Mg2Cd3SSe4 (Imm2)

The starting structure is that of CdSe (F-43m), with 2/5 of the Cd replaced by Mg and 1/5 of the Se replaced by S in one ordered arrangement.

How was it computed?
PBEsol: plane-wave DFT (VASP), gave the structure
HSE06: hybrid DFT (VASP), at the PBEsol geometry
PET-MAD-S 1.6+D3(BJ): machine-learned potential, relaxed for itself

Computing times, on virtual CPUs of a shared Intel Xeon server
Method | k-points | One run
PBEsol (VASP) | 6×6×6 | 3.9 min on 1 CPU
r2SCAN (VASP) | 6×6×6 | 2.4 min on 8 CPUs
TASK (VASP) | 6×6×6 | 3.6 min on 4 CPUs
HSE06 (VASP) | 3×3×3 | 81 s on 16 CPUs
DD-r2SCANH (VASP) | 3×3×3 | 82 s on 16 CPUs
PET-MAD-S 1.6+D3(BJ) | n/a | under 1 s on 1 CPU
One run is the wall time to compute the 10-atom cell from scratch, at fixed geometry with those k-points, plus any analysis of its bands, orbitals and charges, which differs between methods. One run of DD-r2SCANH (VASP) leaves out the run for its permittivity.

The formation energy's elemental references include the S8 molecule.

What does the calculation predict?
Band gap (eV): PBEsol gives 1.26, HSE06 gives 2.38
Formation energy (eV/atom): PBEsol gives −0.831, PET-MAD-S 1.6+D3(BJ) gives −1.055
Volume per atom (Å³): PBEsol gives 26.66, PET-MAD-S 1.6+D3(BJ) gives 26.61
Bulk modulus (GPa): PBEsol gives 52, PET-MAD-S 1.6+D3(BJ) gives 52

In PBEsol the gap is nearly direct; the valence edge is mainly Se p and S p. TASK in the program VASP disagrees on the band gap, giving 2.98 eV.

What is known of its stability?
At 0 K, PBEsol finds no imaginary vibration at the zone centre.

Where are the atoms?
The crystal is orthorhombic (Imm2). Its primitive cell in extended XYZ format, in Å:
10
Lattice="-4.2321 0 0 0 0 -5.9742 2.116 -10.5463 -2.9871" pbc="T T T"
Mg 0 -6.3 -5.985
Mg -2.116 -4.246 -2.998
S 0 0 -1.479
Se 0 -8.42 -7.431
Se -2.116 -2.126 -4.444
Se 0 -4.241 -1.544
Se -2.116 -6.305 -4.531
Cd -2.116 -8.473 -3.018
Cd -2.116 0 -2.892
Cd 0 -2.073 -6.005